Monoclinic Ta4Ni7Ir from first principles

This crystal was built from TaIr2 (Cmmm) by replacing 87.5% of the Ir by Ni in an ordered pattern.

Method
Structure relaxed by r2SCAN in a DFT program. Relaxed separately: the hybrid HSE06 and PBEsol.

Computing times, on virtual CPUs of a shared AMD EPYC server
Method | k-points | One run
r2SCAN | 6×6×5 | 91 s on 1 CPU
PBEsol | 6×6×5 | 62 s on 1 CPU
r2SCAN+rVV10 | 6×6×5 | 54 s on 1 CPU
HSE06 | 6×6×5 | 74 s on 8 CPUs
One run is the wall time to compute the 12-atom cell from scratch, at fixed geometry with those k-points, plus any analysis of its bands, orbitals and charges, which differs between methods.

The properties listed below are for a state with no moment on Ni. HSE06 tends to make a metal's bands too wide and its moments too large, so a GGA is often nearer to measurement. The density of states is a broadened average over interpolated bands, and can be 20% or more from the value at the Fermi level itself.

Structure
The crystal is monoclinic (C2/m). Its primitive cell in POSCAR format:
Ta4Ni7Ir
1.0
3.7179 -0.0013 3.6868
-3.7179 0.0013 3.6868
1.861 -5.7626 0
Ta Ni Ir
4 7 1
Direct
0.168 0.832 0.3143
0.674 0.326 0.3162
0.326 0.674 0.6838
0.832 0.168 0.6857
0 0 0
0.5 0 0
0 0.5 0
0.3342 0.1663 0.6646
0.8337 0.6658 0.6646
0.6658 0.8337 0.3354
0.1663 0.3342 0.3354
0.5 0.5 0

Properties
Property | Method and value
Formation energy (eV/atom) | r2SCAN gives −0.209, HSE06 gives −0.162, PBEsol gives −0.243
Volume per atom (Å³) | r2SCAN gives 13.16, HSE06 gives 13.14, PBEsol gives 13.01
Bulk modulus (GPa) | PBEsol gives 242
Density of states within 0.4 eV of E_F (states/eV per atom) | r2SCAN gives 0.94, HSE06 gives 0.66, PBEsol gives 0.98
Shear modulus (GPa) | PBEsol gives 84
Debye temperature from elasticity (K) | PBEsol gives 348

It has no band gap in r2SCAN, and the states at the Fermi level are mainly Ta d and Ni d. It has none in HSE06 either.

Stability
At 0 K, r2SCAN finds no imaginary vibration at the zone centre. Its r2SCAN energy of mixing from TaIr2 and TaNi2 in the Cmmm structure is −18 meV/atom.